Relaxed structures: GaAl3P2Sb2

In GaAl3P2Sb2, one Ga atom in 4 was replaced by In or Pb. All runs used one cell of 32 atoms, in which the atoms and the lattice relaxed.

In substituting for Ga in GaAl3P2Sb2 (Amm2), 1 in 4, relaxed in r2SCAN (VASP):
{"group": "Cmm2", "cell": {"a": 8.247, "b": 16.514, "c": 11.707}, "sites": [["Al", "2a", 0, 0, 0.4864], ["Al", "2b", 0, 0.5, 0.4849], ["Al", "4e", 0, 0.2474, 0.9851], ["Al", "8f", 0.2483, 0.1256, 0.7621], ["Al", "8f", 0.2484, 0.1268, 0.2661], ["Ga", "2a", 0, 0, 0.988], ["Ga", "4e", 0, 0.2515, 0.4876], ["In", "2b", 0, 0.5, 0.9868], ["P", "4e", 0, 0.1234, 0.8745], ["P", "4e", 0, 0.1265, 0.3772], ["P", "4e", 0, 0.3675, 0.8679], ["P", "4e", 0, 0.3752, 0.3742], ["Sb", "4c", 0.25, 0.25, 0.1242], ["Sb", "4c", 0.25, 0.25, 0.623], ["Sb", "4d", 0.2398, 0, 0.1323], ["Sb", "4d", 0.2491, 0.5, 0.6247]]}

In substituting for Ga in GaAl3P2Sb2 (Amm2), 1 in 4, relaxed in PBEsol (VASP):
{"group": "Cmm2", "cell": {"a": 8.238, "b": 16.476, "c": 11.674}, "sites": [["Al", "2a", 0, 0, 0.4857], ["Al", "2b", 0, 0.5, 0.4843], ["Al", "4e", 0, 0.2474, 0.9847], ["Al", "8f", 0.2481, 0.1255, 0.7624], ["Al", "8f", 0.2482, 0.127, 0.2663], ["Ga", "2a", 0, 0, 0.988], ["Ga", "4e", 0, 0.2518, 0.4877], ["In", "2b", 0, 0.5, 0.9871], ["P", "4e", 0, 0.123, 0.8747], ["P", "4e", 0, 0.127, 0.3775], ["P", "4e", 0, 0.368, 0.868], ["P", "4e", 0, 0.3749, 0.3741], ["Sb", "4c", 0.25, 0.25, 0.1237], ["Sb", "4c", 0.25, 0.25, 0.623], ["Sb", "4d", 0.2396, 0, 0.1323], ["Sb", "4d", 0.2491, 0.5, 0.6243]]}

Pb substituting for Ga in GaAl3P2Sb2 (Amm2), 1 in 4, relaxed in r2SCAN (VASP):
{"group": "Cmm2", "cell": {"a": 8.235, "b": 16.686, "c": 11.729}, "sites": [["Al", "2a", 0, 0, 0.4879], ["Al", "2b", 0, 0.5, 0.4854], ["Al", "4e", 0, 0.2438, 0.9854], ["Al", "8f", 0.2475, 0.1273, 0.7607], ["Al", "8f", 0.2479, 0.1276, 0.2675], ["Ga", "2a", 0, 0, 0.9844], ["Ga", "4e", 0, 0.2528, 0.4866], ["P", "4e", 0, 0.1224, 0.8742], ["P", "4e", 0, 0.1271, 0.3793], ["P", "4e", 0, 0.3572, 0.8621], ["P", "4e", 0, 0.3761, 0.3744], ["Pb", "2b", 0, 0.5, 0.983], ["Sb", "4c", 0.25, 0.25, 0.1252], ["Sb", "4c", 0.25, 0.25, 0.6214], ["Sb", "4d", 0.23, 0, 0.1376], ["Sb", "4d", 0.248, 0.5, 0.627]]}

Pb substituting for Ga in GaAl3P2Sb2 (Amm2), 1 in 4, relaxed in PBEsol (VASP):
{"group": "Cmm2", "cell": {"a": 8.225, "b": 16.643, "c": 11.694}, "sites": [["Al", "2a", 0, 0, 0.4867], ["Al", "2b", 0, 0.5, 0.4845], ["Al", "4e", 0, 0.244, 0.9848], ["Al", "8f", 0.2472, 0.1269, 0.7609], ["Al", "8f", 0.2478, 0.1279, 0.2678], ["Ga", "2a", 0, 0, 0.9837], ["Ga", "4e", 0, 0.2531, 0.4869], ["P", "4e", 0, 0.1221, 0.8742], ["P", "4e", 0, 0.1277, 0.3797], ["P", "4e", 0, 0.3585, 0.8624], ["P", "4e", 0, 0.3757, 0.3744], ["Pb", "2b", 0, 0.5, 0.9845], ["Sb", "4c", 0.25, 0.25, 0.1245], ["Sb", "4c", 0.25, 0.25, 0.6218], ["Sb", "4d", 0.2284, 0, 0.138], ["Sb", "4d", 0.2482, 0.5, 0.6262]]}
